Relaxed structures: In3Ga2P2As3

Hydrostatic pressure was applied to In3Ga2P2As3. The atoms and the lattice relaxed at each pressure.

In3Ga2P2As3 (R3m), relaxed in rev-vdW-DF2 (CP2K):
{"group": "R3m", "cell": {"a": 4.184, "c": 51.516}, "sites": [["As", "3a", 0, 0, 0.201], ["As", "3a", 0, 0, 0.6059], ["As", "3a", 0, 0, 0.7965], ["Ga", "3a", 0, 0, 0.3481], ["Ga", "3a", 0, 0, 0.9547], ["In", "3a", 0, 0, 0.1494], ["In", "3a", 0, 0, 0.554], ["In", "3a", 0, 0, 0.7448], ["P", "3a", 0, 0, 0.0012], ["P", "3a", 0, 0, 0.3945]]}

In3Ga2P2As3 (R3m), at 1 GPa, relaxed in r2SCAN (VASP):
{"group": "R3m", "cell": {"a": 4.112, "c": 50.644}, "sites": [["As", "3a", 0, 0, 0.2011], ["As", "3a", 0, 0, 0.6059], ["As", "3a", 0, 0, 0.7966], ["Ga", "3a", 0, 0, 0.348], ["Ga", "3a", 0, 0, 0.9545], ["In", "3a", 0, 0, 0.1495], ["In", "3a", 0, 0, 0.554], ["In", "3a", 0, 0, 0.745], ["P", "3a", 0, 0, 0.001], ["P", "3a", 0, 0, 0.3944]]}

In3Ga2P2As3 (R3m), at 1 GPa, relaxed in PBEsol (VASP):
{"group": "R3m", "cell": {"a": 4.099, "c": 50.495}, "sites": [["As", "3a", 0, 0, 0.201], ["As", "3a", 0, 0, 0.6059], ["As", "3a", 0, 0, 0.7965], ["Ga", "3a", 0, 0, 0.3479], ["Ga", "3a", 0, 0, 0.9545], ["In", "3a", 0, 0, 0.1495], ["In", "3a", 0, 0, 0.5541], ["In", "3a", 0, 0, 0.7449], ["P", "3a", 0, 0, 0.0011], ["P", "3a", 0, 0, 0.3944]]}

In3Ga2P2As3 (R3m), at 1 GPa, relaxed in rev-vdW-DF2 (CP2K):
{"group": "R3m", "cell": {"a": 4.159, "c": 51.263}, "sites": [["As", "3a", 0, 0, 0.2036], ["As", "3a", 0, 0, 0.394], ["As", "3a", 0, 0, 0.799], ["Ga", "3a", 0, 0, 0.0453], ["Ga", "3a", 0, 0, 0.6519], ["In", "3a", 0, 0, 0.2553], ["In", "3a", 0, 0, 0.4459], ["In", "3a", 0, 0, 0.8506], ["P", "3a", 0, 0, 0.6056], ["P", "3a", 0, 0, 0.9988]]}

In3Ga2P2As3 (R3m), at 2 GPa, relaxed in r2SCAN (VASP):
{"group": "R3m", "cell": {"a": 4.092, "c": 50.439}, "sites": [["As", "3a", 0, 0, 0.2035], ["As", "3a", 0, 0, 0.3941], ["As", "3a", 0, 0, 0.799], ["Ga", "3a", 0, 0, 0.0455], ["Ga", "3a", 0, 0, 0.652], ["In", "3a", 0, 0, 0.255], ["In", "3a", 0, 0, 0.4459], ["In", "3a", 0, 0, 0.8504], ["P", "3a", 0, 0, 0.6056], ["P", "3a", 0, 0, 0.999]]}

In3Ga2P2As3 (R3m), at 2 GPa, relaxed in PBEsol (VASP):
{"group": "R3m", "cell": {"a": 4.079, "c": 50.277}, "sites": [["As", "3a", 0, 0, 0.201], ["As", "3a", 0, 0, 0.606], ["As", "3a", 0, 0, 0.7965], ["Ga", "3a", 0, 0, 0.3479], ["Ga", "3a", 0, 0, 0.9545], ["In", "3a", 0, 0, 0.1496], ["In", "3a", 0, 0, 0.5542], ["In", "3a", 0, 0, 0.7449], ["P", "3a", 0, 0, 0.0011], ["P", "3a", 0, 0, 0.3943]]}

In3Ga2P2As3 (R3m), at 2 GPa, relaxed in rev-vdW-DF2 (CP2K):
{"group": "R3m", "cell": {"a": 4.136, "c": 51.02}, "sites": [["As", "3a", 0, 0, 0.2037], ["As", "3a", 0, 0, 0.394], ["As", "3a", 0, 0, 0.799], ["Ga", "3a", 0, 0, 0.0453], ["Ga", "3a", 0, 0, 0.652], ["In", "3a", 0, 0, 0.2553], ["In", "3a", 0, 0, 0.4458], ["In", "3a", 0, 0, 0.8506], ["P", "3a", 0, 0, 0.6056], ["P", "3a", 0, 0, 0.9988]]}

In3Ga2P2As3 (R3m), at 3 GPa, relaxed in r2SCAN (VASP):
{"group": "R3m", "cell": {"a": 4.074, "c": 50.246}, "sites": [["As", "3a", 0, 0, 0.201], ["As", "3a", 0, 0, 0.606], ["As", "3a", 0, 0, 0.7965], ["Ga", "3a", 0, 0, 0.3479], ["Ga", "3a", 0, 0, 0.9545], ["In", "3a", 0, 0, 0.1496], ["In", "3a", 0, 0, 0.5542], ["In", "3a", 0, 0, 0.7449], ["P", "3a", 0, 0, 0.001], ["P", "3a", 0, 0, 0.3943]]}

In3Ga2P2As3 (R3m), at 3 GPa, relaxed in PBEsol (VASP):
{"group": "R3m", "cell": {"a": 4.06, "c": 50.077}, "sites": [["As", "3a", 0, 0, 0.201], ["As", "3a", 0, 0, 0.606], ["As", "3a", 0, 0, 0.7964], ["Ga", "3a", 0, 0, 0.3478], ["Ga", "3a", 0, 0, 0.9545], ["In", "3a", 0, 0, 0.1496], ["In", "3a", 0, 0, 0.5543], ["In", "3a", 0, 0, 0.7449], ["P", "3a", 0, 0, 0.0011], ["P", "3a", 0, 0, 0.3943]]}

In3Ga2P2As3 (R3m), at 3 GPa, relaxed in rev-vdW-DF2 (CP2K):
{"group": "R3m", "cell": {"a": 4.115, "c": 50.793}, "sites": [["As", "3a", 0, 0, 0.2037], ["As", "3a", 0, 0, 0.3939], ["As", "3a", 0, 0, 0.7991], ["Ga", "3a", 0, 0, 0.0452], ["Ga", "3a", 0, 0, 0.652], ["In", "3a", 0, 0, 0.2553], ["In", "3a", 0, 0, 0.4457], ["In", "3a", 0, 0, 0.8505], ["P", "3a", 0, 0, 0.6057], ["P", "3a", 0, 0, 0.9987]]}
